Relaxed structures: NbW3CN3

In NbW3CN3, one W atom in 9 was replaced by Mo, Sb or Ta. All runs used one cell of 24 atoms, in which the atoms and the lattice relaxed.

NbW3CN3 (P-6m2), relaxed in PBEsol:
{"group": "P-6m2", "cell": {"a": 5.772, "c": 2.837}, "sites": [["C", "1c", "1/3", "2/3", 0], ["N", "3j", 0.3374, 0.1687, 0], ["Nb", "1b", 0, 0, 0.5], ["W", "3k", 0.0014, 0.5007, 0.5]]}

NbW3CN3 (P-6m2), relaxed in r2SCAN+rVV10:
{"group": "P-6m2", "cell": {"a": 5.788, "c": 2.844}, "sites": [["C", "1c", "1/3", "2/3", 0], ["N", "3j", 0.3381, 0.1691, 0], ["Nb", "1b", 0, 0, 0.5], ["W", "3k", 0.0023, 0.5011, 0.5]]}

NbW3CN3 (P-6m2), relaxed in HSE06:
{"group": "P-6m2", "cell": {"a": 5.774, "c": 2.832}, "sites": [["C", "1c", "1/3", "2/3", 0], ["N", "3j", 0.3379, 0.169, 0], ["Nb", "1b", 0, 0, 0.5], ["W", "3k", 0.0023, 0.5012, 0.5]]}

Mo substituting for W in NbW3CN3 (P-6m2), 1 in 9, relaxed in r2SCAN:
24
Lattice="5.8003 -0.0005 2.8463 -2.9007 5.0242 2.8465 -2.8997 -5.0235 2.8463" pbc="T T T"
Nb -0.007 0.004 1.424
N -1.43 -4.175 2.846
N 0.003 -1.698 2.846
C 2.897 -1.677 2.846
N 1.472 0.852 2.845
N -1.473 0.838 2.866
N -2.915 3.33 2.867
C 0.006 3.354 2.855
Mo -4.336 -2.503 4.27
W -1.461 -2.501 4.269
W 1.459 -2.508 4.273
W 4.341 -2.504 4.27
W -2.896 -0.015 4.27
Nb 0 0 4.27
W 2.906 -0.01 4.27
W -1.442 2.518 4.266
W 1.444 2.522 4.269
W 0.002 5.011 4.269
N 1.426 -4.189 5.672
N -0.01 -1.695 5.673
C 2.908 -1.671 5.684
N 1.473 0.849 5.694
N -1.469 0.851 5.693
Nb 0 -0.008 7.115

Mo substituting for W in NbW3CN3 (P-6m2), 1 in 9, relaxed in PBEsol:
24
Lattice="5.7707 -0.0003 2.8341 -2.8858 4.9984 2.8346 -2.8851 -4.9977 2.8341" pbc="T T T"
Nb -0.006 0.005 1.418
N -1.426 -4.155 2.834
C -2.88 -1.662 2.828
N 0.002 -1.686 2.834
C 2.883 -1.668 2.834
N 1.462 0.846 2.833
C 0.005 3.335 2.841
N -1.463 0.834 2.851
N -2.898 3.316 2.853
W -1.439 2.502 4.248
Mo -4.319 -2.494 4.251
W -1.45 -2.491 4.251
W 1.447 -2.497 4.255
W 4.323 -2.493 4.252
W -2.882 -0.01 4.252
Nb 0 0 4.251
W 2.891 -0.003 4.251
W 1.442 2.506 4.252
W 0.002 4.991 4.251
N 1.422 -4.167 5.65
N -0.009 -1.683 5.652
N -1.459 0.845 5.669
N 1.463 0.843 5.67
Nb 0.001 -0.007 7.085

Mo substituting for W in NbW3CN3 (P-6m2), 1 in 9, relaxed in r2SCAN+rVV10:
24
Lattice="5.788 -0.0004 2.8426 -2.8945 5.0134 2.8429 -2.8937 -5.0128 2.8426" pbc="T T T"
Nb -0.006 0.004 1.422
N -1.427 -4.166 2.843
N 0.003 -1.694 2.842
C 2.891 -1.673 2.843
N 1.469 0.85 2.842
N -1.47 0.837 2.862
N -2.908 3.323 2.863
C 0.006 3.347 2.851
Mo -4.328 -2.499 4.264
W -1.458 -2.496 4.263
W 1.455 -2.503 4.267
W 4.332 -2.499 4.265
W -2.89 -0.014 4.265
Nb 0.001 0 4.264
W 2.9 -0.009 4.264
W -1.44 2.512 4.261
W 1.442 2.516 4.264
W 0.002 5.002 4.264
N 1.424 -4.18 5.665
N -0.01 -1.691 5.666
C 2.901 -1.668 5.677
N -1.466 0.849 5.686
N 1.47 0.847 5.686
Nb 0 -0.008 7.106

Mo substituting for W in NbW3CN3 (P-6m2), 1 in 9, relaxed in HSE06:
24
Lattice="5.7723 -0.0007 2.8298 -2.8868 5 2.8298 -2.8855 -4.9993 2.8298" pbc="T T T"
Nb -0.007 0.005 1.415
N -1.424 -4.155 2.83
N 0.003 -1.688 2.828
C 2.883 -1.669 2.83
N -1.465 0.836 2.847
N 1.464 0.847 2.828
N -2.899 3.315 2.849
C 0.004 3.337 2.836
Mo -4.316 -2.492 4.245
W -1.454 -2.489 4.244
W 1.451 -2.496 4.249
W 4.321 -2.492 4.245
W -2.883 -0.015 4.245
Nb 0 0 4.245
W 2.892 -0.009 4.245
W -1.436 2.505 4.241
W 1.438 2.509 4.244
W 0.002 4.988 4.244
N 1.421 -4.168 5.64
N -0.009 -1.687 5.642
C 2.892 -1.665 5.653
N -1.46 0.847 5.661
N 1.465 0.844 5.661
Nb 0.001 -0.009 7.074

Sb substituting for W in NbW3CN3 (P-6m2), 1 in 9, relaxed in r2SCAN:
24
Lattice="5.8558 -0.001 2.8942 -2.9264 5.0686 2.8892 -2.927 -5.0718 2.8942" pbc="T T T"
Nb -0.009 -0.01 1.464
N -1.465 -4.228 2.894
N -0.016 -1.704 2.89
C 2.935 -1.687 2.894
N 1.486 0.853 2.891
C 0.06 3.402 3.007
N -1.488 0.785 3.072
N -3.01 3.381 3.067
Sb -4.276 -2.472 4.339
W -1.433 -2.538 4.319
W 1.463 -2.545 4.308
W 4.378 -2.516 4.348
Nb -0.006 -0.006 4.339
W 2.92 -0.01 4.324
W 0.012 5.045 4.33
W -2.912 0.024 4.358
W -1.47 2.535 4.37
W 1.454 2.529 4.353
N 1.425 -4.302 5.61
N -0.061 -1.685 5.606
C 2.978 -1.653 5.671
N -1.482 0.834 5.787
N 1.484 0.856 5.786
Nb -0.011 -0.007 7.213

Sb substituting for W in NbW3CN3 (P-6m2), 1 in 9, relaxed in PBEsol:
24
Lattice="5.8257 0.0006 2.8792 -2.9104 5.0409 2.8753 -2.9134 -5.0449 2.8792" pbc="T T T"
Nb -0.009 -0.008 1.456
N -1.459 -4.205 2.879
N -0.016 -1.691 2.875
C 2.92 -1.677 2.879
N 1.476 0.847 2.876
N -1.479 0.78 3.047
N -2.992 3.364 3.044
C 0.064 3.383 2.987
Sb -4.272 -2.469 4.317
W -1.427 -2.524 4.298
W 1.452 -2.53 4.287
W 4.358 -2.504 4.327
W -2.898 0.023 4.336
Nb -0.005 -0.005 4.317
W 2.906 -0.004 4.302
W -1.463 2.519 4.347
W 1.452 2.515 4.332
W 0.012 5.023 4.307
N 1.419 -4.276 5.59
N -0.062 -1.674 5.587
C 2.964 -1.64 5.647
N -1.47 0.828 5.758
N 1.474 0.851 5.757
Nb -0.009 -0.007 7.177

Sb substituting for W in NbW3CN3 (P-6m2), 1 in 9, relaxed in r2SCAN+rVV10:
24
Lattice="5.8417 -0.0009 2.8894 -2.9194 5.0565 2.8848 -2.92 -5.0595 2.8894" pbc="T T T"
Nb -0.01 -0.009 1.462
N -1.461 -4.217 2.889
N -0.017 -1.699 2.886
C 2.928 -1.683 2.889
N 1.482 0.851 2.886
C 0.059 3.393 3
N -1.484 0.785 3.063
N -3.001 3.372 3.059
Sb -4.27 -2.468 4.332
W -1.43 -2.532 4.313
W 1.459 -2.539 4.301
W 4.368 -2.511 4.341
Nb -0.005 -0.006 4.332
W 2.913 -0.008 4.317
W 1.452 2.523 4.346
W 0.011 5.034 4.322
W -2.906 0.024 4.351
W -1.467 2.529 4.363
N 1.422 -4.289 5.605
N -0.06 -1.681 5.6
C 2.97 -1.649 5.664
N -1.478 0.831 5.778
N 1.48 0.854 5.778
Nb -0.01 -0.008 7.202

Sb substituting for W in NbW3CN3 (P-6m2), 1 in 9, relaxed in HSE06:
24
Lattice="5.8319 -0.0027 2.8752 -2.9156 5.05 2.8698 -2.9136 -5.052 2.8752" pbc="T T T"
Nb -0.007 -0.014 1.454
N -1.462 -4.214 2.875
N -0.017 -1.697 2.871
C 2.923 -1.682 2.875
N 1.48 0.846 2.873
N -1.478 0.78 3.046
N -3.002 3.369 3.04
C 0.059 3.394 2.983
Sb -4.253 -2.458 4.31
W -1.424 -2.529 4.291
W 1.457 -2.54 4.282
W 4.362 -2.508 4.318
W -2.9 0.026 4.329
Nb -0.007 -0.007 4.31
W 2.91 -0.012 4.298
W -1.468 2.527 4.338
W 1.448 2.521 4.322
W 0.012 5.027 4.302
N 1.419 -4.289 5.58
N -0.061 -1.675 5.574
C 2.971 -1.651 5.637
N -1.476 0.829 5.749
N 1.475 0.854 5.747
Nb -0.013 -0.004 7.167

Ta substituting for W in NbW3CN3 (P-6m2), 1 in 9, relaxed in r2SCAN:
24
Lattice="5.8179 0.0013 2.847 -2.908 5.0367 2.8473 -2.91 -5.0378 2.847" pbc="T T T"
Nb 0.005 -0.007 1.423
N -1.435 -4.186 2.847
N -0.001 -1.704 2.847
C 2.909 -1.678 2.847
N 4.339 0.847 2.844
N 1.475 0.851 2.845
N -1.472 0.845 2.85
C 0.008 3.365 2.858
W -1.453 -2.515 4.27
W 1.465 -2.511 4.268
W 4.354 -2.513 4.269
W -2.904 -0.001 4.271
Nb 0.001 0.001 4.271
W 2.903 -0.017 4.269
W -1.442 2.524 4.273
W 1.437 2.523 4.272
Ta 4.361 2.518 4.271
W 0.001 5.028 4.272
N -0.005 -1.697 5.691
C 2.918 -1.675 5.684
N -1.476 0.851 5.694
N 1.475 0.852 5.696
N 2.903 3.335 5.697
Nb -0.003 0.008 7.118

Ta substituting for W in NbW3CN3 (P-6m2), 1 in 9, relaxed in PBEsol:
24
Lattice="5.7878 0.0018 2.8359 -2.8928 5.0104 2.8368 -2.8955 -5.0115 2.8359" pbc="T T T"
Nb 0.004 -0.007 1.418
N -1.432 -4.166 2.836
C -2.884 -1.667 2.826
N 0 -1.691 2.836
C 2.894 -1.669 2.836
N -1.462 0.838 2.839
N 1.465 0.846 2.835
N 4.32 0.84 2.833
C 0.009 3.348 2.847
W -1.442 -2.503 4.254
W 1.452 -2.501 4.252
W 4.336 -2.502 4.253
W -2.889 0.003 4.255
Nb 0.001 0.001 4.254
W 2.888 -0.012 4.252
W -1.44 2.509 4.256
W 1.433 2.508 4.256
Ta 4.336 2.504 4.254
W 0.001 5.007 4.256
N -0.006 -1.685 5.669
N -1.465 0.846 5.673
N 1.464 0.846 5.674
N 2.887 3.322 5.676
Nb -0.004 0.008 7.09

Ta substituting for W in NbW3CN3 (P-6m2), 1 in 9, relaxed in r2SCAN+rVV10:
24
Lattice="5.8052 0.0012 2.8434 -2.9017 5.0259 2.8438 -2.9036 -5.0268 2.8434" pbc="T T T"
Nb 0.005 -0.007 1.422
N -1.432 -4.177 2.843
N -0.001 -1.7 2.843
C 2.903 -1.674 2.843
N -1.469 0.843 2.847
N 1.472 0.849 2.842
N 4.33 0.845 2.84
C 0.008 3.357 2.854
W -1.449 -2.51 4.265
W 1.461 -2.506 4.263
W 4.346 -2.508 4.264
W -2.898 0 4.266
Nb 0.001 0.001 4.265
W 2.897 -0.016 4.264
W -1.44 2.518 4.268
W 1.434 2.517 4.267
Ta 4.351 2.513 4.265
W 0.001 5.018 4.267
N -0.005 -1.693 5.684
C 2.912 -1.671 5.677
N -1.473 0.849 5.687
N 1.471 0.85 5.689
N 2.896 3.328 5.69
Nb -0.003 0.008 7.109

Ta substituting for W in NbW3CN3 (P-6m2), 1 in 9, relaxed in HSE06:
24
Lattice="5.7947 0.0015 2.8294 -2.896 5.0159 2.8291 -2.8987 -5.0176 2.8294" pbc="T T T"
Nb 0.004 -0.007 1.414
N -1.432 -4.171 2.829
N -0.002 -1.696 2.83
C 2.899 -1.671 2.829
N -1.465 0.839 2.834
N 1.469 0.847 2.828
N 4.323 0.842 2.825
C 0.009 3.351 2.84
W -1.446 -2.505 4.243
W 1.458 -2.501 4.241
W 4.337 -2.503 4.242
W -2.892 0 4.244
Nb 0.001 0.001 4.244
W 2.893 -0.016 4.242
W -1.437 2.513 4.247
W 1.433 2.513 4.245
Ta 4.345 2.508 4.244
W 0.001 5.007 4.246
C 2.907 -1.668 5.648
N -0.006 -1.689 5.654
N -1.47 0.846 5.658
N 1.468 0.848 5.66
N 2.891 3.322 5.663
Nb -0.004 0.007 7.074
